KPtF3 (Pm-3m)

This crystal was built from KPdF3 (Pm-3m) by replacing Pd by Pt.

The geometry is from r2SCAN (VASP, 520 eV cutoff) under symmetry constraints. Values from PBEsol (VASP), the machine-learned potential PET-MAD-S 1.6 and AM05 (Quantum ESPRESSO) follow a separate relaxation.

Computing times, on virtual CPUs of a shared Intel Xeon server
Method | k-points | One run
r2SCAN (VASP) | 9×9×9 | not given
r2SCAN (GPAW) | 9×9×9 | 1.8 min on 2 CPUs
PBEsol (VASP) | 9×9×9 | not given
AM05 (Quantum ESPRESSO) | 9×9×9 | not given
rSCAN (GPAW) | 9×9×9 | 84 s on 2 CPUs
HSE06 (VASP) | 5×5×5 | not given
PET-MAD-S 1.6 | n/a | under 1 s on 1 CPU
One run is the wall time to compute the 5-atom cell from scratch, at fixed geometry with those k-points, plus any analysis of its bands, orbitals and charges, which differs between methods.

A machine-learned potential finds that this structure, once disturbed, distorts and gains at least 140 meV per atom. The density of states is a broadened average over interpolated bands, and can be 20% or more from the value at the Fermi level itself.

{"space_group": "Pm-3m (No. 221)", "abc_angstrom": [4.32, 4.32, 4.32], "angles": [90, 90, 90], "sites": [["F", "3d", 0, 0, 0.5], ["K", "1b", 0.5, 0.5, 0.5], ["Pt", "1a", 0, 0, 0]]}

At 0 K, PBEsol finds no imaginary vibration at the zone centre, though PET-MAD-S 1.6 finds it unstable, with imaginary vibration in a supercell of 40 atoms (down to 231i cm⁻¹).

Property | r2SCAN | PBEsol | PET-MAD-S 1.6 | AM05
Formation energy (eV/atom) | −1.755 | −1.546 | −1.788 | −1.461
Volume per atom (Å³) | 16.12 | 15.94 | 16.10 | 16.17
Bulk modulus (GPa) | n/a | 83 | 86 | n/a
Density of states at E_F (states/eV per atom) | 0.26 | 0.25 | n/a | 0.26
Shear modulus (GPa) | n/a | 12 | 12 | n/a
Highest phonon at Γ (cm⁻¹) | n/a | 456 | 454 | n/a

It has no band gap in r2SCAN, and the states at the Fermi level are mainly Pt d.